Relaxed structures: Li2BeSiTe4

In Li2BeSiTe4, one Be atom in 4 was replaced by B, Mg or Al. All runs used one cell of 32 atoms, in which the atoms and the lattice relaxed.

Li2BeSiTe4 (I-4), relaxed in WC (GPAW):
{"group": "I-4", "cell": {"a": 6.306, "c": 10.839}, "sites": [["Be", "2b", 0, 0, 0.5], ["Li", "2a", 0, 0, 0], ["Li", "2c", 0, 0.5, 0.25], ["Si", "2d", 0, 0.5, 0.75], ["Te", "8g", 0.2133, 0.7525, 0.6184]]}

Li2BeSiTe4 (I-4), relaxed in BEEF-vdW (VASP):
{"group": "I-4", "cell": {"a": 6.31, "c": 11.228}, "sites": [["Be", "2b", 0, 0, 0.5], ["Li", "2a", 0, 0, 0], ["Li", "2c", 0, 0.5, 0.25], ["Si", "2d", 0, 0.5, 0.75], ["Te", "8g", 0.2166, 0.7526, 0.6194]]}

B substituting for Be in Li2BeSiTe4 (I-4), 1 in 4, relaxed in r2SCAN (VASP):
{"group": "I-4", "cell": {"a": 8.919, "c": 21.951}, "sites": [["B", "2a", 0, 0, 0], ["Be", "2b", 0, 0, 0.5], ["Be", "2c", 0, 0.5, 0.25], ["Be", "2d", 0, 0.5, 0.75], ["Li", "4e", 0, 0, 0.2572], ["Li", "4f", 0, 0.5, 0.5008], ["Li", "8g", 0.2437, 0.2532, 0.3754], ["Si", "8g", 0.2409, 0.2483, 0.124], ["Te", "8g", 0.008, 0.7836, 0.9434], ["Te", "8g", 0.0118, 0.2653, 0.1926], ["Te", "8g", 0.017, 0.7667, 0.4415], ["Te", "8g", 0.0181, 0.2756, 0.686]]}

B substituting for Be in Li2BeSiTe4 (I-4), 1 in 4, relaxed in PBEsol (VASP):
{"group": "I-4", "cell": {"a": 8.867, "c": 21.623}, "sites": [["B", "2a", 0, 0, 0], ["Be", "2b", 0, 0, 0.5], ["Be", "2c", 0, 0.5, 0.25], ["Be", "2d", 0, 0.5, 0.75], ["Li", "4e", 0, 0, 0.2579], ["Li", "4f", 0, 0.5, 0.5011], ["Li", "8g", 0.2438, 0.2526, 0.375], ["Si", "8g", 0.2404, 0.2479, 0.124], ["Te", "8g", 0.0063, 0.7831, 0.9436], ["Te", "8g", 0.0101, 0.2647, 0.1935], ["Te", "8g", 0.0157, 0.7667, 0.442], ["Te", "8g", 0.017, 0.2759, 0.6864]]}

B substituting for Be in Li2BeSiTe4 (I-4), 1 in 4, relaxed in BEEF-vdW (VASP):
{"group": "I-4", "cell": {"a": 8.909, "c": 22.356}, "sites": [["B", "2a", 0, 0, 0], ["Be", "2b", 0, 0, 0.5], ["Be", "2c", 0, 0.5, 0.25], ["Be", "2d", 0, 0.5, 0.75], ["Li", "4e", 0, 0, 0.2545], ["Li", "4f", 0, 0.5, 0.0014], ["Li", "8g", 0.2415, 0.2502, 0.3751], ["Si", "8g", 0.2414, 0.2477, 0.124], ["Te", "8g", 0.0046, 0.7817, 0.9435], ["Te", "8g", 0.0085, 0.2654, 0.192], ["Te", "8g", 0.0149, 0.7668, 0.4413], ["Te", "8g", 0.0161, 0.2735, 0.687]]}

Mg substituting for Be in Li2BeSiTe4 (I-4), 1 in 4, relaxed in r2SCAN (VASP):
{"group": "I-4", "cell": {"a": 8.973, "c": 22.512}, "sites": [["Be", "2b", 0, 0, 0.5], ["Be", "2c", 0, 0.5, 0.25], ["Be", "2d", 0, 0.5, 0.75], ["Li", "4e", 0, 0, 0.243], ["Li", "4f", 0, 0.5, 0.0033], ["Li", "8g", 0.2471, 0.7527, 0.6284], ["Mg", "2a", 0, 0, 0], ["Si", "8g", 0.2405, 0.2445, 0.6281], ["Te", "8g", 0.0149, 0.2623, 0.6951], ["Te", "8g", 0.0178, 0.7722, 0.4392], ["Te", "8g", 0.0198, 0.7455, 0.9322], ["Te", "8g", 0.0223, 0.273, 0.189]]}

Mg substituting for Be in Li2BeSiTe4 (I-4), 1 in 4, relaxed in PBEsol (VASP):
{"group": "I-4", "cell": {"a": 8.923, "c": 22.196}, "sites": [["Be", "2b", 0, 0, 0.5], ["Be", "2c", 0, 0.5, 0.25], ["Be", "2d", 0, 0.5, 0.75], ["Li", "4e", 0, 0, 0.2418], ["Li", "4f", 0, 0.5, 0.0047], ["Li", "8g", 0.2451, 0.2475, 0.3712], ["Mg", "2a", 0, 0, 0], ["Si", "8g", 0.2394, 0.2449, 0.6282], ["Te", "8g", 0.0129, 0.2618, 0.6962], ["Te", "8g", 0.017, 0.7728, 0.4398], ["Te", "8g", 0.0171, 0.7428, 0.9322], ["Te", "8g", 0.0215, 0.2734, 0.1894]]}

Mg substituting for Be in Li2BeSiTe4 (I-4), 1 in 4, relaxed in BEEF-vdW (VASP):
{"group": "I-4", "cell": {"a": 8.976, "c": 22.852}, "sites": [["Be", "2b", 0, 0, 0.5], ["Be", "2c", 0, 0.5, 0.25], ["Be", "2d", 0, 0.5, 0.75], ["Li", "4e", 0, 0, 0.2444], ["Li", "4f", 0, 0.5, 0.0041], ["Li", "8g", 0.2452, 0.2457, 0.3707], ["Mg", "2a", 0, 0, 0], ["Si", "8g", 0.2411, 0.2455, 0.628], ["Te", "8g", 0.0137, 0.2619, 0.6952], ["Te", "8g", 0.016, 0.7714, 0.4392], ["Te", "8g", 0.0161, 0.7436, 0.9321], ["Te", "8g", 0.0198, 0.2715, 0.1894]]}

Al substituting for Be in Li2BeSiTe4 (I-4), 1 in 4, relaxed in r2SCAN (VASP):
{"group": "I-4", "cell": {"a": 8.955, "c": 22.419}, "sites": [["Al", "2a", 0, 0, 0], ["Be", "2b", 0, 0, 0.5], ["Be", "2c", 0, 0.5, 0.25], ["Be", "2d", 0, 0.5, 0.75], ["Li", "4e", 0, 0, 0.2473], ["Li", "4f", 0, 0.5, 0.0044], ["Li", "8g", 0.2426, 0.2497, 0.3718], ["Si", "8g", 0.2444, 0.7537, 0.3728], ["Te", "8g", 0.0121, 0.7558, 0.9357], ["Te", "8g", 0.0142, 0.267, 0.6923], ["Te", "8g", 0.015, 0.771, 0.44], ["Te", "8g", 0.0176, 0.2705, 0.1903]]}

Al substituting for Be in Li2BeSiTe4 (I-4), 1 in 4, relaxed in PBEsol (VASP):
{"group": "I-4", "cell": {"a": 8.901, "c": 22.118}, "sites": [["Al", "2a", 0, 0, 0], ["Be", "2b", 0, 0, 0.5], ["Be", "2c", 0, 0.5, 0.25], ["Be", "2d", 0, 0.5, 0.75], ["Li", "4e", 0, 0, 0.2479], ["Li", "4f", 0, 0.5, 0.0055], ["Li", "8g", 0.2407, 0.2507, 0.3716], ["Si", "8g", 0.2453, 0.7545, 0.3726], ["Te", "8g", 0.0097, 0.7534, 0.9355], ["Te", "8g", 0.0118, 0.2672, 0.693], ["Te", "8g", 0.0146, 0.7715, 0.4405], ["Te", "8g", 0.017, 0.2701, 0.1912]]}

Al substituting for Be in Li2BeSiTe4 (I-4), 1 in 4, relaxed in WC (GPAW):
{"group": "I-4", "cell": {"a": 8.947, "c": 21.968}, "sites": [["Al", "2a", 0, 0, 0], ["Be", "2b", 0, 0, 0.5], ["Be", "2c", 0, 0.5, 0.25], ["Be", "2d", 0, 0.5, 0.75], ["Li", "4e", 0, 0, 0.2476], ["Li", "4f", 0, 0.5, 0.0058], ["Li", "8g", 0.2408, 0.2506, 0.3712], ["Si", "8g", 0.2453, 0.7546, 0.3728], ["Te", "8g", 0.0105, 0.7542, 0.9355], ["Te", "8g", 0.0132, 0.2676, 0.6932], ["Te", "8g", 0.0152, 0.7722, 0.4405], ["Te", "8g", 0.0184, 0.2707, 0.1912]]}

Al substituting for Be in Li2BeSiTe4 (I-4), 1 in 4, relaxed in BEEF-vdW (VASP):
{"group": "I-4", "cell": {"a": 8.953, "c": 22.796}, "sites": [["Al", "2a", 0, 0, 0], ["Be", "2b", 0, 0, 0.5], ["Be", "2c", 0, 0.5, 0.25], ["Be", "2d", 0, 0.5, 0.75], ["Li", "4e", 0, 0, 0.2462], ["Li", "4f", 0, 0.5, 0.0049], ["Li", "8g", 0.2406, 0.25, 0.373], ["Si", "8g", 0.2447, 0.7545, 0.3725], ["Te", "8g", 0.0096, 0.7536, 0.9355], ["Te", "8g", 0.0105, 0.2657, 0.6926], ["Te", "8g", 0.0139, 0.7703, 0.4403], ["Te", "8g", 0.0148, 0.2701, 0.1902]]}
